Relaxed structures: Fe2O3

In Fe2O3, every Fe atom was replaced by Ti, Cr or Mn. Each began in the structure of Fe2O3, and the atoms and the lattice relaxed within its symmetry.

Cr2O3 (R-3c), spin-polarized, not the ground state, relaxed in PBEsol (Quantum ESPRESSO):
{"group": "R-3c", "cell": {"a": 4.977, "c": 13.427}, "sites": [["Cr", "12c", 0, 0, 0.1497], ["O", "18e", 0, 0.3013, 0.25]]}

Cr2O3 (R-3c), spin-polarized, not the ground state, relaxed in PBE (SIESTA):
{"group": "R-3c", "cell": {"a": 5.032, "c": 13.549}, "sites": [["Cr", "12c", 0, 0, 0.1493], ["O", "18e", 0, 0.301, 0.75]]}

Ti2O3 (R-3c), held on the lattice of Fe2O3, relaxed in PBEsol (Quantum ESPRESSO):
{"group": "R-3c", "cell": {"a": 4.7, "c": 13.209}, "sites": [["O", "18e", 0, 0.3206, 0.25], ["Ti", "12c", 0, 0, 0.1559]]}

Ti2O3 (R-3c), held on the lattice of Fe2O3, relaxed in PBE (SIESTA):
{"group": "R-3c", "cell": {"a": 4.776, "c": 13.314}, "sites": [["O", "18e", 0, 0.3186, 0.75], ["Ti", "12c", 0, 0, 0.1548]]}
